Relaxed structures: AlB5N6

In AlB5N6, every Al atom was replaced by Sc, In or Sb. Each began in the structure of AlB5N6, and the atoms and the lattice relaxed within its symmetry.

SbB5N6 (P3m1), unstable to distortion according to a learned potential, relaxed in PBE (GPAW) (doubtful):
{"group": "P3m1", "cell": {"a": 2.674, "c": 14.281}, "sites": [["B", "1a", 0, 0, 0.017], ["B", "1a", 0, 0, 0.3117], ["B", "1c", "2/3", "1/3", 0.1643], ["B", "1c", "2/3", "1/3", 0.4603], ["B", "1c", "2/3", "1/3", 0.8699], ["N", "1a", 0, 0, 0.2006], ["N", "1a", 0, 0, 0.4923], ["N", "1a", 0, 0, 0.9065], ["N", "1c", "2/3", "1/3", 0.0536], ["N", "1c", "2/3", "1/3", 0.3475], ["N", "1c", "2/3", "1/3", 0.7638], ["Sb", "1a", 0, 0, 0.6627]]}

ScB5N6 (P3m1), held on the lattice of AlB5N6, relaxed in PBE (GPAW):
{"group": "P3m1", "cell": {"a": 2.653, "c": 13.218}, "sites": [["B", "1a", 0, 0, 0.0121], ["B", "1a", 0, 0, 0.3186], ["B", "1c", "2/3", "1/3", 0.1653], ["B", "1c", "2/3", "1/3", 0.4724], ["B", "1c", "2/3", "1/3", 0.8591], ["N", "1a", 0, 0, 0.2027], ["N", "1a", 0, 0, 0.508], ["N", "1a", 0, 0, 0.8963], ["N", "1c", "2/3", "1/3", 0.0495], ["N", "1c", "2/3", "1/3", 0.3556], ["N", "1c", "2/3", "1/3", 0.747], ["Sc", "1a", 0, 0, 0.6633]]}
